Relaxed structures: Ni4Cu5Sn3

In Ni4Cu5Sn3, every Cu atom was replaced by Ag or Au. Each began in the structure of Ni4Cu5Sn3, and the atoms and the lattice relaxed within its symmetry.

Ni4Cu5Sn3 (P3m1), unstable to distortion according to a learned potential, relaxed in PBEsol (VASP):
{"group": "P3m1", "cell": {"a": 4.207, "c": 10.317}, "sites": [["Cu", "1a", 0, 0, 0.2579], ["Cu", "1a", 0, 0, 0.5031], ["Cu", "1a", 0, 0, 0.7559], ["Cu", "1b", "1/3", "2/3", 0.8302], ["Cu", "1c", "2/3", "1/3", 0.9144], ["Ni", "1b", "1/3", "2/3", 0.0798], ["Ni", "1b", "1/3", "2/3", 0.5797], ["Ni", "1c", "2/3", "1/3", 0.1658], ["Ni", "1c", "2/3", "1/3", 0.4126], ["Sn", "1a", 0, 0, 0.0117], ["Sn", "1b", "1/3", "2/3", 0.331], ["Sn", "1c", "2/3", "1/3", 0.6579]]}

Ni4Ag5Sn3 (P3m1), held on the lattice of Ni4Cu5Sn3, relaxed in PBEsol (VASP):
{"group": "P3m1", "cell": {"a": 4.207, "c": 10.317}, "sites": [["Ag", "1a", 0, 0, 0.2522], ["Ag", "1a", 0, 0, 0.4995], ["Ag", "1a", 0, 0, 0.7511], ["Ag", "1b", "1/3", "2/3", 0.8402], ["Ag", "1c", "2/3", "1/3", 0.9156], ["Ni", "1b", "1/3", "2/3", 0.0975], ["Ni", "1b", "1/3", "2/3", 0.5908], ["Ni", "1c", "2/3", "1/3", 0.1603], ["Ni", "1c", "2/3", "1/3", 0.3956], ["Sn", "1a", 0, 0, 0.0142], ["Sn", "1b", "1/3", "2/3", 0.3443], ["Sn", "1c", "2/3", "1/3", 0.6388]]}
